Relaxed structures: Hf2MoPtSi2

In Hf2MoPtSi2, one Si atom in 8 (site 1 of 2) was replaced by Ga, Ge or Sn. All runs used one cell of 24 atoms, in which the atoms and the lattice relaxed.

Hf2MoPtSi2 (Pmc21), relaxed in PBEsol:
{"group": "Pmc2_1", "cell": {"a": 3.755, "b": 7.714, "c": 6.663}, "sites": [["Hf", "2a", 0, 0.4262, 0.5297], ["Hf", "2b", 0.5, 0.0729, 0.4726], ["Mo", "2b", 0.5, 0.3132, 0.8517], ["Pt", "2a", 0, 0.1848, 0.154], ["Si", "2a", 0, 0.1192, 0.7624], ["Si", "2b", 0.5, 0.3773, 0.2296]]}

Hf2MoPtSi2 (Pmc21), relaxed in HSE06:
{"group": "Pmc2_1", "cell": {"a": 3.77, "b": 7.737, "c": 6.713}, "sites": [["Hf", "2a", 0, 0.4276, 0.5287], ["Hf", "2b", 0.5, 0.0723, 0.4725], ["Mo", "2b", 0.5, 0.3126, 0.852], ["Pt", "2a", 0, 0.1833, 0.1576], ["Si", "2a", 0, 0.1212, 0.7623], ["Si", "2b", 0.5, 0.3782, 0.2268]]}

Ga substituting for Si (site 1 of 2) in Hf2MoPtSi2 (Pmc21), 1 in 8, relaxed in r2SCAN:
24
Lattice="-7.9375 0 0 3.9688 0.005 6.4834 0 7.6855 0.0057" pbc="T T T"
Hf -4.019 3.316 0.198
Hf 0.051 3.316 0.198
Pt -3.977 6.261 0.999
Pt 0.009 6.261 0.999
Si -1.984 4.804 1.443
Si -5.953 4.826 1.495
Si -3.964 0.907 1.778
Si -0.005 0.907 1.778
Mo -5.953 2.346 2.155
Mo -1.984 2.369 2.157
Hf -1.984 7.114 3.13
Hf -5.953 7.143 3.153
Hf -3.954 4.379 3.422
Hf -0.014 4.379 3.422
Pt -3.93 1.41 4.217
Pt -0.039 1.41 4.217
Si -1.984 2.879 4.685
Ga 1.984 2.879 4.737
Si -3.951 6.782 5.022
Si -0.017 6.782 5.022
Mo -1.984 5.311 5.445
Mo 1.984 5.395 5.427
Hf 1.984 0.547 6.387
Hf -1.984 0.567 6.383

Ga substituting for Si (site 1 of 2) in Hf2MoPtSi2 (Pmc21), 1 in 8, relaxed in PBEsol:
24
Lattice="-7.8887 0 0 3.9443 0.0032 6.4472 0 7.6515 0.0036" pbc="T T T"
Hf -3.994 3.302 0.199
Hf 0.05 3.302 0.199
Pt -3.953 6.223 0.984
Pt 0.009 6.223 0.984
Si -1.972 4.785 1.444
Si -5.916 4.806 1.495
Si -3.941 0.901 1.757
Si -0.003 0.901 1.757
Mo -1.972 2.362 2.149
Mo -5.916 2.349 2.16
Hf -5.916 7.107 3.126
Hf -1.972 7.08 3.104
Hf -3.931 4.355 3.405
Hf -0.014 4.355 3.405
Pt -3.908 1.411 4.185
Pt -0.036 1.411 4.185
Si -1.972 2.862 4.671
Ga 1.972 2.863 4.732
Si -3.927 6.751 4.983
Si -0.017 6.751 4.983
Mo -1.972 5.282 5.415
Mo 1.972 5.362 5.399
Hf 1.972 0.545 6.346
Hf -1.972 0.563 6.341

Ga substituting for Si (site 1 of 2) in Hf2MoPtSi2 (Pmc21), 1 in 8, relaxed in HSE06:
24
Lattice="-8.0345 0 0 4.0172 0.0083 6.4425 0 7.6447 0.0097" pbc="T T T"
Hf -4.074 3.3 0.196
Hf 0.057 3.3 0.196
Pt -4.023 6.229 0.998
Pt 0.006 6.229 0.998
Si -2.009 4.767 1.417
Si -6.026 4.8 1.474
Si -4.009 0.927 1.78
Si -0.008 0.927 1.78
Mo -6.026 2.299 2.105
Mo -2.009 2.338 2.13
Hf -2.009 7.102 3.138
Hf -6.026 7.134 3.162
Hf -4.001 4.354 3.398
Hf -0.016 4.354 3.398
Pt -3.971 1.41 4.2
Pt -0.046 1.41 4.2
Si -2.009 2.876 4.638
Ga 2.009 2.862 4.678
Si -4.001 6.734 5.004
Si -0.016 6.734 5.004
Mo -2.009 5.301 5.403
Mo 2.009 5.382 5.381
Hf -2.009 0.547 6.37
Hf 2.009 0.521 6.378

Ge substituting for Si (site 1 of 2) in Hf2MoPtSi2 (Pmc21), 1 in 8, relaxed in r2SCAN:
24
Lattice="-7.988 0 0 3.994 0.0049 6.4629 0 7.6597 0.0056" pbc="T T T"
Hf -4.031 3.3 0.2
Hf 0.036 3.3 0.2
Pt -3.998 6.231 0.997
Pt 0.004 6.231 0.997
Si -1.997 4.785 1.436
Si -5.991 4.8 1.477
Si -3.99 0.912 1.764
Si -0.004 0.912 1.764
Mo -5.991 2.331 2.156
Mo -1.997 2.348 2.16
Hf -5.991 7.108 3.139
Hf -1.997 7.101 3.135
Hf -3.972 4.37 3.411
Hf -0.022 4.37 3.411
Pt -3.953 1.403 4.204
Pt -0.041 1.403 4.204
Si -1.997 2.875 4.679
Ge 1.997 2.89 4.715
Si -3.986 6.748 5.008
Si -0.008 6.748 5.008
Mo -1.997 5.319 5.413
Mo 1.997 5.379 5.405
Hf -1.997 0.556 6.366
Hf 1.997 0.555 6.37

Ge substituting for Si (site 1 of 2) in Hf2MoPtSi2 (Pmc21), 1 in 8, relaxed in PBEsol:
24
Lattice="-7.9358 0 0 3.9679 0.005 6.4257 0 7.6322 0.0058" pbc="T T T"
Hf -4.003 3.29 0.201
Hf 0.035 3.29 0.201
Pt -3.972 6.2 0.985
Pt 0.004 6.2 0.985
Si -1.984 4.768 1.44
Si -5.952 4.783 1.482
Si -3.965 0.904 1.746
Si -0.003 0.904 1.746
Mo -5.952 2.33 2.152
Mo -1.984 2.344 2.153
Hf -5.952 7.078 3.116
Hf -1.984 7.071 3.109
Hf -3.946 4.352 3.395
Hf -0.021 4.352 3.395
Pt -3.93 1.41 4.175
Pt -0.038 1.41 4.175
Si -1.984 2.864 4.664
Ge 1.984 2.879 4.702
Si -3.959 6.73 4.971
Si -0.009 6.73 4.971
Mo -1.984 5.293 5.387
Mo 1.984 5.351 5.38
Hf -1.984 0.559 6.322
Hf 1.984 0.556 6.325

Ge substituting for Si (site 1 of 2) in Hf2MoPtSi2 (Pmc21), 1 in 8, relaxed in HSE06:
24
Lattice="-8.0921 0 0 4.0461 0.0041 6.4219 0 7.6083 0.0047" pbc="T T T"
Hf -4.078 3.284 0.189
Hf 0.032 3.284 0.189
Pt -4.049 6.187 0.997
Pt 0.003 6.187 0.997
Si -2.023 4.745 1.406
Si -6.069 4.764 1.439
Si -4.042 0.937 1.762
Si -0.004 0.937 1.762
Mo -6.069 2.298 2.123
Mo -2.023 2.315 2.135
Hf -6.069 7.096 3.146
Hf -2.023 7.084 3.144
Hf -4.029 4.332 3.382
Hf -0.017 4.332 3.382
Pt -4.006 1.396 4.184
Pt -0.041 1.396 4.184
Si -2.023 2.862 4.632
Ge 2.023 2.866 4.665
Si -4.041 6.672 4.987
Si -0.005 6.672 4.987
Mo -2.023 5.307 5.358
Mo 2.023 5.359 5.355
Hf -2.023 0.519 6.351
Hf 2.023 0.516 6.361

Sn substituting for Si (site 1 of 2) in Hf2MoPtSi2 (Pmc21), 1 in 8, relaxed in r2SCAN:
24
Lattice="-8.14 0 0 4.07 0.0176 6.4608 0 7.6812 0.0204" pbc="T T T"
Hf -4.198 3.322 0.244
Hf 0.128 3.322 0.244
Pt -4.087 6.249 1.016
Pt 0.017 6.249 1.016
Si -2.035 4.796 1.4
Si -6.105 4.858 1.537
Si -4.063 0.926 1.764
Si -0.007 0.926 1.764
Mo -6.105 2.3 2.073
Mo -2.035 2.354 2.122
Hf -2.035 7.122 3.152
Hf -6.105 7.179 3.181
Hf -3.964 4.422 3.397
Hf -0.106 4.422 3.397
Pt -3.957 1.387 4.183
Pt -0.113 1.387 4.183
Si -2.035 2.893 4.663
Sn 2.035 2.877 4.753
Si -4.047 6.765 5.023
Si -0.023 6.765 5.023
Mo -2.035 5.354 5.425
Mo 2.035 5.498 5.405
Hf -2.035 0.547 6.368
Hf 2.035 0.469 6.444

Sn substituting for Si (site 1 of 2) in Hf2MoPtSi2 (Pmc21), 1 in 8, relaxed in PBEsol:
24
Lattice="-8.0838 0 0 4.0419 0.018 6.4204 0 7.6525 0.0208" pbc="T T T"
Hf -4.169 3.312 0.247
Hf 0.127 3.312 0.247
Pt -4.06 6.216 1.002
Pt 0.018 6.216 1.002
Si -2.021 4.779 1.403
Si -6.063 4.837 1.55
Si -4.034 0.915 1.743
Si -0.008 0.915 1.743
Mo -6.063 2.299 2.072
Mo -2.021 2.348 2.112
Hf -2.021 7.087 3.122
Hf -6.063 7.144 3.154
Hf -3.937 4.405 3.38
Hf -0.105 4.405 3.38
Pt -3.931 1.393 4.15
Pt -0.111 1.393 4.15
Si -2.021 2.884 4.645
Sn 2.021 2.871 4.737
Si -4.016 6.746 4.981
Si -0.026 6.746 4.981
Mo -2.021 5.325 5.405
Mo 2.021 5.471 5.377
Hf -2.021 0.552 6.32
Hf 2.021 0.475 6.391

Sn substituting for Si (site 1 of 2) in Hf2MoPtSi2 (Pmc21), 1 in 8, relaxed in HSE06:
24
Lattice="-8.1955 0 0 4.0978 0.0169 6.4296 0 7.6533 0.0195" pbc="T T T"
Hf -2.049 0.43 0.004
Hf -4.231 3.308 0.234
Hf 0.134 3.308 0.234
Pt -4.111 6.224 1.016
Pt 0.014 6.224 1.016
Si -2.049 4.76 1.369
Si -6.147 4.839 1.494
Si -4.093 0.945 1.765
Si -0.005 0.945 1.765
Mo -6.147 2.285 2.055
Mo -2.049 2.329 2.1
Hf -2.049 7.124 3.161
Hf -6.147 7.18 3.187
Hf -4.006 4.401 3.384
Hf -0.091 4.401 3.384
Pt -3.989 1.386 4.167
Pt -0.109 1.386 4.167
Si -2.049 2.885 4.619
Sn 2.049 2.862 4.728
Si -4.08 6.723 5.009
Si -0.018 6.723 5.009
Mo -2.049 5.355 5.369
Mo 2.049 5.481 5.365
Hf -2.049 0.52 6.357
